NaAg3Sb4Se7S (R3m)

NaAg3Sb4Se7S was modelled from AgBiSe2 (R-3m) by replacing 12.5% of the Se by S in an ordered pattern, then replacing Bi by Sb, then replacing 25% of the Ag by Na in an ordered pattern.

Method
Structure relaxed by PBEsol in a DFT program. Relaxed separately: the machine-learned potential PET-OMat-S.

Computing times, on virtual CPUs of a shared Intel Xeon (Granite Rapids) server
Method | k-points | One run
PBEsol | 4×4×4 | 3.2 min on 1 CPU
r2SCAN+D3(BJ) | 4×4×4 | 2.3 min on 1 CPU
PET-OMat-S | n/a | under 1 s on 1 CPU
One run is the wall time to compute the 16-atom cell from scratch, at fixed geometry with those k-points, plus any analysis of its bands, orbitals and charges, which differs between methods.

The formation energy's elemental references include the S8 molecule.

Structure
{"space_group": "R3m (No. 160, hexagonal axes)", "abc_angstrom": [8.096, 8.096, 19.424], "angles": [90, 90, 120], "sites": [["S", "3a", 0, 0, 0.7513], ["Se", "9b", 0.1709, 0.3419, 0.0799], ["Se", "9b", 0.0074, 0.5037, 0.2514], ["Se", "3a", 0, 0, 0.2513], ["Na", "3a", 0, 0, 0.9993], ["Ag", "9b", 0.5062, 0.0123, 0.0029], ["Sb", "9b", 0.3347, 0.1674, 0.1657], ["Sb", "3a", 0, 0, 0.4987]]}

Na has 6 Se at 2.86 Å; Ag has 1 S at 2.75 and 5 Se at 2.79 to 2.93 Å.

Properties
Property | Method and value
Formation energy (eV/atom) | PBEsol gives −0.280, PET-OMat-S gives −0.278
Volume per atom (Å³) | PBEsol gives 22.97, PET-OMat-S gives 24.36

It has no band gap in PBEsol.

Stability
At 0 K, PET-OMat-S finds a vibration that is very soft or unstable. Its PBEsol energy of mixing from Ag4Sb4Se7S and Na4Sb4Se7S in the R3m structure is +13 meV/atom.